Computed properties of AsIn2AlO6 (R3)

This crystal was modelled from VIn2AlO6 (R3) by replacing V by As.

How was it computed?
The geometry is from r2SCAN (VASP, 520 eV cutoff) under symmetry constraints. Single-point runs followed with the hybrid HSE06 (VASP). Values from PBEsol (Quantum ESPRESSO) follow a separate relaxation.

Computing times, on virtual CPUs of a shared Intel Xeon server
Method | k-points | One run
r2SCAN (VASP) | 7×7×7 | not given
r2SCAN (GPAW) | 7×7×7 | 7.7 min on 8 CPUs
PBEsol (Quantum ESPRESSO) | 7×7×7 | not given
r2SCAN-L (VASP) | 7×7×7 | not given
LAK (VASP) | 7×7×7 | not given
HSE06 (VASP) | 6×6×6 | not given
HSE12s (VASP) | 4×4×4 | not given
One run is the wall time to compute the 10-atom cell from scratch, at fixed geometry with those k-points, plus any analysis of its bands, orbitals and charges, which differs between methods. HSE06 (VASP) takes its exact exchange from every second k-point along each axis.

Where are the atoms?
The crystal is trigonal (R3). Its primitive cell in POSCAR format:
AsIn2AlO6
1.0
2.617 1.5109 5.0257
-2.617 1.5109 5.0257
0 -3.0218 5.0257
O Al As In
6 1 1 2
Direct
0.9275 0.5405 0.2229
0.5405 0.2229 0.9275
0.2229 0.9275 0.5405
0.0674 0.4085 0.6608
0.4085 0.6608 0.0674
0.6608 0.0674 0.4085
0.285 0.285 0.285
0.7606 0.7606 0.7606
0.9726 0.9726 0.9726
0.4984 0.4984 0.4984

What is known of its stability?
At 0 K, the machine-learned potential CHGNet 0.3.0 finds no imaginary vibration in a supercell of 80 atoms.

What does the calculation predict?
Property | Method and value
Band gap (eV) | r2SCAN gives 2.49, HSE06 gives 3.27, PBEsol gives 2.15
Formation energy (eV/atom) | r2SCAN gives −1.943, PBEsol gives −1.780
Volume per atom (Å³) | r2SCAN gives 11.92, PBEsol gives 11.72
Harmonic-mean electron mass (m_e) | r2SCAN gives 1.370
Harmonic-mean hole mass (m_e) | r2SCAN gives 2.11

In r2SCAN the gap is indirect; the valence edge is mainly O p. The machine-learned potential CHGNet 0.3.0 disagrees on the volume per atom, giving 12.76 Å³.